Relaxed structures: Ni2Pd4Cu3Sn3

In Ni2Pd4Cu3Sn3, every Sn atom was replaced by Al or In. Each began in the structure of Ni2Pd4Cu3Sn3, and the atoms and the lattice relaxed within its symmetry.

Ni2Pd4Cu3Al3 (P3m1), unstable to distortion according to a learned potential, relaxed in PBEsol (VASP):
{"group": "P3m1", "cell": {"a": 4.171, "c": 10.263}, "sites": [["Al", "1a", 0, 0, 0.3222], ["Al", "1b", "1/3", "2/3", 0.0079], ["Al", "1c", "2/3", "1/3", 0.6689], ["Cu", "1b", "1/3", "2/3", 0.5045], ["Cu", "1c", "2/3", "1/3", 0.4179], ["Cu", "1c", "2/3", "1/3", 0.9081], ["Ni", "1a", 0, 0, 0.0712], ["Ni", "1a", 0, 0, 0.844], ["Pd", "1a", 0, 0, 0.5812], ["Pd", "1b", "1/3", "2/3", 0.2641], ["Pd", "1b", "1/3", "2/3", 0.7565], ["Pd", "1c", "2/3", "1/3", 0.1535]]}

Ni2Pd4Cu3In3 (P3m1), unstable to distortion according to a learned potential, relaxed in PBEsol (VASP):
{"group": "P3m1", "cell": {"a": 4.337, "c": 10.614}, "sites": [["Cu", "1b", "1/3", "2/3", 0.5032], ["Cu", "1c", "2/3", "1/3", 0.4174], ["Cu", "1c", "2/3", "1/3", 0.9118], ["In", "1a", 0, 0, 0.3244], ["In", "1b", "1/3", "2/3", 0.0066], ["In", "1c", "2/3", "1/3", 0.6689], ["Ni", "1a", 0, 0, 0.0724], ["Ni", "1a", 0, 0, 0.8439], ["Pd", "1a", 0, 0, 0.5783], ["Pd", "1b", "1/3", "2/3", 0.2612], ["Pd", "1b", "1/3", "2/3", 0.7561], ["Pd", "1c", "2/3", "1/3", 0.1558]]}

Ni2Pd4Cu3Al3 (P3m1), held on the lattice of Ni2Pd4Cu3Sn3, relaxed in r2SCAN (VASP):
{"group": "P3m1", "cell": {"a": 4.369, "c": 10.726}, "sites": [["Al", "1a", 0, 0, 0.3146], ["Al", "1b", "1/3", "2/3", 0.0118], ["Al", "1c", "2/3", "1/3", 0.671], ["Cu", "1b", "1/3", "2/3", 0.5082], ["Cu", "1c", "2/3", "1/3", 0.4166], ["Cu", "1c", "2/3", "1/3", 0.9091], ["Ni", "1a", 0, 0, 0.0651], ["Ni", "1a", 0, 0, 0.8425], ["Pd", "1a", 0, 0, 0.5804], ["Pd", "1b", "1/3", "2/3", 0.2687], ["Pd", "1b", "1/3", "2/3", 0.7594], ["Pd", "1c", "2/3", "1/3", 0.1525]]}

Ni2Pd4Cu3Al3 (P3m1), held on the lattice of Ni2Pd4Cu3Sn3, relaxed in PBEsol (VASP):
{"group": "P3m1", "cell": {"a": 4.342, "c": 10.654}, "sites": [["Al", "1a", 0, 0, 0.3151], ["Al", "1b", "1/3", "2/3", 0.012], ["Al", "1c", "2/3", "1/3", 0.6706], ["Cu", "1b", "1/3", "2/3", 0.5077], ["Cu", "1c", "2/3", "1/3", 0.4166], ["Cu", "1c", "2/3", "1/3", 0.9093], ["Ni", "1a", 0, 0, 0.066], ["Ni", "1a", 0, 0, 0.842], ["Pd", "1a", 0, 0, 0.5807], ["Pd", "1b", "1/3", "2/3", 0.2679], ["Pd", "1b", "1/3", "2/3", 0.7588], ["Pd", "1c", "2/3", "1/3", 0.1533]]}
